Crystal record: AgFe11O17 (Cm)

The starting structure is that of NaAl11O17 (R3m), with Al replaced by Fe, and Na replaced by Ag.

Method
VASP relaxed the atoms and the lattice in PBE+U, with PBE PAW potentials (O, Fe_pv, Ag), a 520 eV cutoff, Gaussian smearing of 0.05 eV, U = 5.3 eV on Fe d and 4×4×4 k-points along the computed cell's own vectors. r2SCAN was run once at that geometry, with no U, from the same starting spins. The spins are collinear and spin–orbit coupling is left out, so no moment has an orbital part. An atom's moment is the part within a sphere round it, so the atoms' moments needn't add up to the cell's. In a test, such moments on V to Ni lay typically 0.2 to 0.4 μB from measured ordered moments. In a test, a search of spin orders like the one below ended with antiparallel spins for three in four known antiferromagnets, and with parallel ones for seven in eight ferromagnets.

Computing times, on virtual CPUs of a shared Intel Xeon server
Method | k-points | Work | Runs | Total CPU time
PBE+U (VASP) | 4×4×4 | 1 cell of 29 atoms, relaxed | 15 | 23 h
r2SCAN (VASP) | 4×4×4 | 1 cell of 29 atoms, fixed geometry | 1 | 4.8 h
A total includes any relaxation, mostly from another method's geometry, and further runs for band edges, spin states, other properties or references, whose cells and meshes can differ.

The PBE+U formation energy is against the pure elements, each relaxed by the same method but with no U on Fe. It includes the fitted corrections of Wang et al. (2021) that the Materials Project uses: −0.687 eV for each O and −2.256 eV for each Fe. In a test on known compounds, such values lay typically 0.05 eV per atom from measured enthalpies, and over 0.18 in one case of ten. It doesn't show whether the crystal is stable against other compounds.

Structure
The crystal is monoclinic, Cm (No. 8), with a = 10.450 Å, b = 6.012 Å, c = 12.251 Å, β = 105.1°. These and the sites are of the conventional cell, and the computed one has 29 atoms.

Element | Site | Position | Spin moment in PBE+U (μB) | Spin moment in r2SCAN (μB)
O | 2a | 0.2976, 0, 0.8890 | 0.07 | 0.08
O | 2a | 0.0844, 0, 0.2856 | −0.12 | −0.14
O | 2a | 0.8109, 0, 0.8952 | 0.08 | 0.10
O | 4b | 0.4488, 0.2653, 0.1002 | −0.02 | −0.03
O | 2a | 0.5892, 0, 0.2902 | −0.10 | −0.12
O | 4b | 0.1609, 0.2462, 0.7069 | 0.12 | 0.15
O | 4b | 0.3364, 0.2633, 0.3012 | 0.07 | 0.08
O | 2a | 0.4946, 0, 0.5009 | 0.02 | 0.02
O | 4b | 0.0458, 0.2341, 0.8969 | 0.08 | 0.09
O | 2a | 0.4086, 0, 0.7107 | 0.12 | 0.15
O | 2a | 0.1865, 0, 0.1028 | −0.13 | −0.17
O | 2a | 0.7015, 0, 0.1095 | −0.16 | −0.21
O | 2a | 0.9086, 0, 0.6994 | 0.27 | 0.35
Fe | 4b | 0.3485, 0.2481, 0.7845 | 4.25 | 4.03
Fe | 2a | 0.9986, 0, 0.9995 | 4.24 | 4.02
Fe | 2a | 0.1020, 0, 0.7847 | 4.25 | 4.04
Fe | 2a | 0.4413, 0, 0.3507 | 4.14 | 3.85
Fe | 2a | 0.5579, 0, 0.6511 | −4.09 | −3.76
Fe | 2a | 0.3479, 0, 0.0506 | −4.20 | −3.94
Fe | 2a | 0.6492, 0, 0.9456 | −4.19 | −3.93
Fe | 2a | 0.8976, 0, 0.2122 | 4.26 | 4.03
Fe | 4b | 0.1510, 0.2517, 0.2155 | −4.27 | −4.05
Ag | 2a | 0.8692, 0, 0.4967 | 0.02 | 0.02

Results
Net spin moment of the 29-atom cell: PBE+U gives 5.00 μB, r2SCAN gives 5.00 μB
Formation energy: PBE+U gives −1.584 eV/atom
Volume: PBE+U gives 12.81 Å³ per atom

In PBE+U the state given has antiparallel spins that don't cancel, and a gap at the computed k-points. Its spins started with sizes of 5 μB on Fe. The crystal was first relaxed from a start with parallel spins, and two other patterns of signs were then tried at that geometry. The lower lay 180 meV per atom of Fe below the first state, so it was relaxed in its turn and is the one given. The first had parallel spins, with a net moment of 55.00 μB for this cell. An order that wasn't tried may lie lower. The relaxation kept the symmetry of the atoms and their starting spins. Any distortions of under 0.02 Å were then averaged out. The crystal started in the space group R3m and ended in Cm. That change may belong to this one state at 0 K, and need not be seen in a sample.